Relaxed structures: Zr7As4

In Zr7As4, one As atom in 16 (site 4 of 4) was replaced by P, Pb or Bi. All runs used one cell of 44 atoms, in which the atoms and the lattice relaxed.

Zr7As4 (P-1), relaxed in r2SCAN:
{"group": "P-1", "cell": {"a": 3.702, "b": 8.343, "c": 15.114, "alpha": 104.52, "beta": 90.01, "gamma": 102.81}, "sites": [["As", "2i", 0.0619, 0.1241, 0.8503], ["As", "2i", 0.1778, 0.356, 0.1089], ["As", "2i", 0.3698, 0.7396, 0.3401], ["As", "2i", 0.3731, 0.7462, 0.6005], ["Zr", "1a", 0, 0, 0], ["Zr", "1f", 0.5, 0, 0.5], ["Zr", "2i", 0.0031, 0.0065, 0.6642], ["Zr", "2i", 0.1791, 0.3584, 0.5433], ["Zr", "2i", 0.1953, 0.3908, 0.3082], ["Zr", "2i", 0.2058, 0.4113, 0.7961], ["Zr", "2i", 0.3385, 0.6768, 0.0325], ["Zr", "2i", 0.43, 0.86, 0.8334]]}

Zr7As4 (P-1), relaxed in PBEsol:
{"group": "P-1", "cell": {"a": 3.659, "b": 8.264, "c": 14.958, "alpha": 104.39, "beta": 90.01, "gamma": 102.78}, "sites": [["As", "2i", 0.0621, 0.1243, 0.8499], ["As", "2i", 0.1773, 0.3547, 0.1087], ["As", "2i", 0.3703, 0.7405, 0.3394], ["As", "2i", 0.3721, 0.7441, 0.5998], ["Zr", "1a", 0, 0, 0], ["Zr", "1f", 0.5, 0, 0.5], ["Zr", "2i", 0.0023, 0.0048, 0.6639], ["Zr", "2i", 0.1788, 0.3579, 0.5438], ["Zr", "2i", 0.1955, 0.3912, 0.3078], ["Zr", "2i", 0.2063, 0.4124, 0.7963], ["Zr", "2i", 0.3384, 0.6769, 0.0326], ["Zr", "2i", 0.4303, 0.8608, 0.8324]]}

Zr7As4 (P-1), relaxed in HSE06:
{"group": "P-1", "cell": {"a": 3.672, "b": 8.312, "c": 15.083, "alpha": 104.45, "beta": 90.01, "gamma": 102.75}, "sites": [["As", "2i", 0.0619, 0.1242, 0.851], ["As", "2i", 0.1777, 0.3556, 0.1097], ["As", "2i", 0.3702, 0.7403, 0.3403], ["As", "2i", 0.3737, 0.7474, 0.6011], ["Zr", "1a", 0, 0, 0], ["Zr", "1f", 0.5, 0, 0.5], ["Zr", "2i", 0.0033, 0.007, 0.6657], ["Zr", "2i", 0.1786, 0.3574, 0.5427], ["Zr", "2i", 0.196, 0.3925, 0.309], ["Zr", "2i", 0.2052, 0.4102, 0.7959], ["Zr", "2i", 0.3385, 0.6768, 0.0315], ["Zr", "2i", 0.4297, 0.8592, 0.8326]]}

P substituting for As (site 4 of 4) in Zr7As4 (P-1), 1 in 16, relaxed in r2SCAN:
44
Lattice="-0.0007 -7.3923 0.0001 8.1124 -1.8473 0.0062 4.2368 1.8482 14.6168" pbc="T T T"
Zr 5.365 -7.391 0.473
Zr 5.365 -3.696 0.479
As 2.47 -7.393 1.592
As 2.468 -3.696 1.593
As 6.523 -5.543 2.193
As 6.524 -1.847 2.192
Zr 8.602 -7.392 2.438
Zr 8.602 -3.696 2.439
Zr 3.983 -5.542 2.991
Zr 3.984 -1.851 2.991
Zr 1.972 -3.696 4.514
Zr 1.97 0 4.507
Zr 6.759 -5.539 4.916
Zr 6.758 -1.851 4.917
As 4.681 -7.392 4.971
As 4.675 -3.696 4.991
As 8.621 -7.392 5.858
As 8.625 -3.695 5.86
Zr 3.44 -5.567 6.706
Zr 3.44 -1.824 6.708
Zr 6.169 -3.696 7.323
Zr 6.155 0.001 7.316
Zr 8.917 -5.541 7.954
Zr 8.932 -1.85 7.95
P 3.733 0 8.741
As 3.72 -3.696 8.793
As 7.674 -0.001 9.647
Zr 5.564 -5.585 9.698
As 7.656 -3.694 9.655
Zr 5.561 -1.807 9.701
Zr 10.396 -7.44 10.094
Zr 10.392 -3.646 10.094
Zr 8.369 -5.545 11.628
Zr 8.363 -1.845 11.635
Zr 3.744 -3.697 12.159
Zr 3.754 0.001 12.195
As 5.83 -5.541 12.425
As 5.824 -1.851 12.427
As 9.882 -3.696 13.023
As 9.884 0.002 13.024
Zr 6.985 -3.695 14.142
Zr 6.986 0 14.142
Zr 4.237 -5.54 14.613
Zr 4.236 -1.852 14.614

P substituting for As (site 4 of 4) in Zr7As4 (P-1), 1 in 16, relaxed in PBEsol:
44
Lattice="-0.0006 -7.3061 0.0001 8.0361 -1.8259 0.0175 4.2174 1.8267 14.478" pbc="T T T"
Zr 5.315 -7.306 0.478
Zr 5.314 -3.653 0.484
As 2.439 -7.306 1.576
As 2.437 -3.653 1.577
As 6.461 -5.479 2.187
As 6.462 -1.826 2.186
Zr 8.514 -7.305 2.441
Zr 8.514 -3.653 2.44
Zr 3.941 -5.477 2.963
Zr 3.942 -1.829 2.963
Zr 1.964 -3.653 4.465
Zr 1.963 0 4.458
As 4.654 -7.306 4.919
Zr 6.715 -5.475 4.88
As 4.647 -3.653 4.94
Zr 6.714 -1.83 4.881
As 8.563 -7.306 5.823
As 8.566 -3.652 5.825
Zr 3.423 -5.502 6.638
Zr 3.423 -1.802 6.64
Zr 6.122 -3.653 7.259
Zr 6.107 0.001 7.253
Zr 8.839 -5.477 7.896
Zr 8.856 -1.829 7.892
P 3.696 0 8.649
As 3.682 -3.653 8.701
Zr 5.513 -5.519 9.604
As 7.588 -3.651 9.579
Zr 5.51 -1.786 9.607
As 7.607 -0.001 9.572
Zr 10.309 -7.356 10.016
Zr 10.304 -3.602 10.015
Zr 8.316 -5.481 11.527
Zr 8.31 -1.824 11.536
Zr 3.736 -3.654 12.028
Zr 3.746 0.001 12.066
As 5.796 -5.475 12.302
As 5.79 -1.831 12.304
As 9.817 -3.654 12.911
As 9.819 0.002 12.913
Zr 6.939 -3.652 14.01
Zr 6.938 0 14.009
Zr 4.218 -5.475 14.473
Zr 4.216 -1.831 14.475

P substituting for As (site 4 of 4) in Zr7As4 (P-1), 1 in 16, relaxed in HSE06:
44
Lattice="-0.0006 -7.3289 0.0001 8.0828 -1.8316 0.0108 4.2297 1.8324 14.5988" pbc="T T T"
Zr 5.349 -7.328 0.46
Zr 5.35 -3.665 0.467
As 2.457 -7.329 1.602
As 2.455 -3.665 1.603
As 6.504 -5.497 2.183
As 6.504 -1.83 2.182
Zr 8.578 -7.329 2.45
Zr 8.576 -3.664 2.451
Zr 3.979 -5.495 2.992
Zr 3.979 -1.834 2.992
Zr 1.977 -3.665 4.521
Zr 1.976 0 4.514
Zr 6.739 -5.491 4.889
Zr 6.737 -1.835 4.89
As 4.671 -7.329 4.97
As 4.665 -3.664 4.99
As 8.585 -7.328 5.849
As 8.588 -3.664 5.852
Zr 3.437 -5.519 6.706
Zr 3.436 -1.809 6.708
Zr 6.151 -3.665 7.317
Zr 6.137 0.001 7.309
Zr 8.885 -5.494 7.941
Zr 8.896 -1.834 7.936
P 3.735 0 8.735
As 3.719 -3.664 8.789
As 7.629 -3.663 9.643
As 7.647 -0.001 9.634
Zr 5.548 -5.537 9.711
Zr 5.546 -1.792 9.713
Zr 10.354 -7.377 10.074
Zr 10.351 -3.613 10.074
Zr 8.337 -5.498 11.613
Zr 8.332 -1.83 11.621
Zr 3.734 -3.665 12.131
Zr 3.743 0.001 12.172
As 5.813 -5.493 12.421
As 5.807 -1.836 12.424
As 9.859 -3.665 13
As 9.86 0.002 13.001
Zr 6.964 -3.663 14.141
Zr 6.964 0 14.141
Zr 4.23 -5.491 14.594
Zr 4.228 -1.837 14.596

Pb substituting for As (site 4 of 4) in Zr7As4 (P-1), 1 in 16, relaxed in r2SCAN:
44
Lattice="-0.0006 -7.4454 0.0004 8.1648 -1.8607 -0.0106 4.234 1.8609 14.6602" pbc="T T T"
Zr 0.005 -3.717 0.014
Zr 8.165 -1.866 0.007
Zr 5.391 -7.446 0.494
Zr 5.394 -3.721 0.48
As 2.478 -7.446 1.589
As 2.484 -3.724 1.586
As 6.566 -5.584 2.184
As 6.564 -1.86 2.185
Zr 8.656 -7.446 2.413
Zr 8.657 -3.722 2.407
Zr 4.008 -5.589 2.968
Zr 4.008 -1.857 2.967
Zr 1.975 -3.722 4.482
Zr 1.976 -0.001 4.494
Zr 6.798 -5.586 4.898
As 4.719 -3.722 4.938
Zr 6.801 -1.858 4.893
As 4.702 -7.445 4.983
As 8.68 -7.444 5.825
As 8.676 -3.723 5.829
Zr 3.425 -5.535 6.616
Zr 3.428 -1.911 6.611
Zr 6.251 -7.447 7.304
Zr 6.218 -3.721 7.296
Zr 8.942 -5.59 7.939
Zr 8.9 -1.853 7.938
As 3.733 -3.724 8.726
Pb 3.698 0.001 8.847
As 7.733 -3.722 9.659
As 7.683 0.002 9.675
Zr 5.649 -5.489 9.77
Zr 5.654 -1.955 9.762
Zr 10.385 -7.313 10.209
Zr 10.4 -3.857 10.211
Zr 8.381 -5.581 11.695
Zr 8.394 -1.863 11.677
Zr 3.724 -0.002 12.231
Zr 3.75 -3.721 12.33
As 5.822 -5.592 12.484
As 5.839 -1.857 12.479
As 9.908 -3.718 13.089
As 9.907 -0.003 13.086
Zr 7.003 -3.724 14.184
Zr 6.998 -0.001 14.184

Pb substituting for As (site 4 of 4) in Zr7As4 (P-1), 1 in 16, relaxed in PBEsol:
44
Lattice="-0.0005 -7.3563 0.0004 8.0851 -1.8386 -0.0018 4.2083 1.8385 14.5339" pbc="T T T"
Zr 0.004 -3.671 0.014
Zr 8.084 -1.846 0.016
Zr 5.339 -7.357 0.495
Zr 5.344 -3.677 0.482
As 2.445 -7.356 1.575
As 2.451 -3.679 1.572
As 6.501 -5.518 2.178
As 6.499 -1.837 2.179
Zr 8.564 -7.357 2.413
Zr 8.564 -3.677 2.412
Zr 3.964 -5.523 2.941
Zr 3.963 -1.834 2.941
Zr 1.966 -3.678 4.438
Zr 1.967 -0.001 4.45
As 4.674 -7.356 4.933
Zr 6.753 -5.522 4.865
As 4.694 -3.678 4.883
Zr 6.757 -1.834 4.86
As 8.62 -7.355 5.797
As 8.615 -3.679 5.799
Zr 3.411 -5.466 6.544
Zr 3.413 -1.89 6.54
Zr 6.199 -7.357 7.245
Zr 6.164 -3.677 7.237
Zr 8.856 -5.525 7.888
Zr 8.808 -1.83 7.887
As 3.69 -3.68 8.637
Pb 3.656 0.001 8.755
As 7.661 -3.68 9.59
As 7.605 0.003 9.607
Zr 5.59 -5.42 9.688
Zr 5.597 -1.935 9.678
Zr 10.289 -7.225 10.138
Zr 10.308 -3.812 10.141
Zr 8.317 -5.514 11.604
Zr 8.333 -1.842 11.583
Zr 3.706 -0.003 12.117
Zr 3.735 -3.677 12.214
As 5.779 -5.529 12.375
As 5.797 -1.831 12.369
As 9.833 -3.674 12.987
As 9.83 -0.004 12.984
Zr 6.946 -3.679 14.065
Zr 6.945 -0.001 14.068

Pb substituting for As (site 4 of 4) in Zr7As4 (P-1), 1 in 16, relaxed in HSE06:
44
Lattice="-0.0006 -7.3888 0.0004 8.128 -1.8466 -0.0091 4.2175 1.8469 14.6469" pbc="T T T"
Zr 0.006 -3.687 0.015
Zr 8.129 -1.853 0.01
Zr 5.374 -7.389 0.48
Zr 5.374 -3.693 0.464
As 2.463 -7.39 1.599
As 2.467 -3.696 1.595
As 6.537 -5.54 2.172
As 6.536 -1.847 2.173
Zr 8.619 -7.389 2.417
Zr 8.621 -3.694 2.41
Zr 3.997 -5.546 2.971
Zr 3.997 -1.845 2.97
Zr 1.973 -3.695 4.487
Zr 1.974 -0.001 4.499
Zr 6.77 -5.546 4.874
As 4.703 -3.694 4.936
Zr 6.774 -1.842 4.87
As 4.687 -7.388 4.981
As 8.638 -7.387 5.82
As 8.633 -3.695 5.823
Zr 3.413 -5.493 6.613
Zr 3.418 -1.896 6.607
Zr 6.226 -7.391 7.298
Zr 6.19 -3.692 7.29
Zr 8.898 -5.548 7.929
Zr 8.858 -1.838 7.928
As 3.722 -3.695 8.714
Pb 3.687 0.001 8.837
As 7.694 -3.694 9.649
As 7.645 0.001 9.668
Zr 5.619 -5.446 9.783
Zr 5.624 -1.941 9.776
Zr 10.336 -7.256 10.192
Zr 10.348 -3.828 10.193
Zr 8.338 -5.539 11.681
Zr 8.352 -1.849 11.663
Zr 3.71 -0.001 12.212
Zr 3.733 -3.692 12.317
As 5.798 -5.549 12.486
As 5.814 -1.843 12.481
As 9.871 -3.69 13.067
As 9.872 -0.003 13.064
Zr 6.968 -3.696 14.189
Zr 6.965 0 14.187

Bi substituting for As (site 4 of 4) in Zr7As4 (P-1), 1 in 16, relaxed in r2SCAN:
44
Lattice="-0.0005 -7.4461 0.0005 8.1719 -1.861 -0.0116 4.2359 1.8608 14.6497" pbc="T T T"
Zr 0.005 -3.715 0.014
Zr 8.171 -1.869 0.006
Zr 5.397 -7.446 0.493
Zr 5.401 -3.722 0.478
As 2.477 -7.447 1.589
As 2.484 -3.724 1.586
As 6.573 -5.585 2.182
As 6.572 -1.86 2.184
Zr 8.665 -7.447 2.416
Zr 8.665 -3.723 2.414
Zr 4.013 -5.59 2.963
Zr 4.012 -1.857 2.963
Zr 1.979 -3.722 4.482
Zr 1.981 -0.002 4.496
Zr 6.802 -5.589 4.896
As 4.727 -3.723 4.926
Zr 6.806 -1.855 4.893
As 4.707 -7.446 4.974
As 8.685 -7.444 5.818
As 8.678 -3.724 5.82
Zr 3.434 -5.529 6.597
Zr 3.436 -1.916 6.593
Zr 6.255 -7.447 7.299
Zr 6.22 -3.722 7.291
Zr 8.946 -5.592 7.934
Zr 8.901 -1.853 7.932
As 3.737 -3.724 8.724
Bi 3.699 0 8.84
As 7.74 -3.725 9.655
As 7.689 0.004 9.673
Zr 5.659 -5.485 9.762
Zr 5.667 -1.96 9.753
Zr 10.386 -7.31 10.198
Zr 10.402 -3.861 10.201
Zr 8.381 -5.581 11.695
Zr 8.4 -1.865 11.671
Zr 3.725 -0.003 12.227
Zr 3.747 -3.721 12.312
As 5.821 -5.592 12.476
As 5.841 -1.858 12.469
As 9.917 -3.72 13.079
As 9.914 -0.003 13.075
Zr 7.007 -3.725 14.175
Zr 7.002 0 14.173

Bi substituting for As (site 4 of 4) in Zr7As4 (P-1), 1 in 16, relaxed in PBEsol:
44
Lattice="-0.0004 -7.3566 0.0005 8.0937 -1.8387 -0.0018 4.2127 1.8385 14.5225" pbc="T T T"
Zr 0.004 -3.669 0.014
Zr 8.091 -1.848 0.016
Zr 5.347 -7.357 0.494
Zr 5.352 -3.677 0.48
As 2.445 -7.357 1.575
As 2.451 -3.679 1.572
As 6.509 -5.519 2.176
As 6.508 -1.837 2.178
Zr 8.575 -7.357 2.417
Zr 8.574 -3.677 2.418
Zr 3.97 -5.523 2.937
Zr 3.969 -1.834 2.938
Zr 1.97 -3.677 4.438
Zr 1.973 -0.002 4.452
As 4.68 -7.357 4.924
Zr 6.757 -5.523 4.863
As 4.702 -3.678 4.872
Zr 6.761 -1.832 4.86
As 8.625 -7.354 5.787
As 8.617 -3.68 5.79
Zr 3.419 -5.461 6.53
Zr 3.42 -1.895 6.526
Zr 6.205 -7.357 7.239
Zr 6.168 -3.678 7.233
Zr 8.864 -5.525 7.882
Zr 8.814 -1.83 7.88
As 3.7 -3.68 8.637
Bi 3.66 0 8.75
As 7.67 -3.682 9.585
As 7.613 0.005 9.605
Zr 5.602 -5.419 9.681
Zr 5.611 -1.936 9.671
Zr 10.293 -7.221 10.125
Zr 10.312 -3.817 10.13
Zr 8.32 -5.514 11.603
Zr 8.342 -1.843 11.576
Zr 3.713 -0.004 12.109
Zr 3.735 -3.677 12.195
As 5.782 -5.527 12.366
As 5.803 -1.832 12.359
As 9.846 -3.675 12.976
As 9.842 -0.003 12.972
Zr 6.954 -3.68 14.056
Zr 6.952 0 14.056

Bi substituting for As (site 4 of 4) in Zr7As4 (P-1), 1 in 16, relaxed in HSE06:
44
Lattice="-0.0005 -7.385 0.0005 8.1384 -1.8458 -0.0093 4.2226 1.8455 14.635" pbc="T T T"
Zr 0.005 -3.683 0.015
Zr 8.138 -1.855 0.01
Zr 5.381 -7.385 0.48
Zr 5.382 -3.691 0.465
As 2.462 -7.386 1.599
As 2.468 -3.693 1.596
As 6.548 -5.538 2.172
As 6.548 -1.846 2.174
Zr 8.633 -7.385 2.423
Zr 8.635 -3.693 2.42
Zr 4.004 -5.544 2.965
Zr 4.004 -1.842 2.965
Zr 1.979 -3.692 4.487
Zr 1.982 -0.002 4.502
Zr 6.777 -5.544 4.872
As 4.713 -3.693 4.924
Zr 6.782 -1.84 4.868
As 4.696 -7.385 4.972
As 8.647 -7.382 5.812
As 8.639 -3.694 5.814
Zr 3.425 -5.485 6.595
Zr 3.429 -1.9 6.591
Zr 6.233 -7.387 7.294
Zr 6.195 -3.691 7.285
Zr 8.907 -5.547 7.924
Zr 8.865 -1.837 7.922
As 3.73 -3.694 8.715
Bi 3.691 0 8.828
As 7.705 -3.695 9.643
As 7.655 0.004 9.665
Zr 5.633 -5.441 9.775
Zr 5.64 -1.943 9.767
Zr 10.341 -7.252 10.178
Zr 10.353 -3.827 10.181
Zr 8.342 -5.536 11.681
Zr 8.361 -1.85 11.656
Zr 3.712 -0.003 12.206
Zr 3.731 -3.69 12.294
As 5.8 -5.545 12.476
As 5.818 -1.843 12.469
As 9.885 -3.689 13.057
As 9.884 -0.003 13.053
Zr 6.977 -3.695 14.178
Zr 6.974 0 14.175
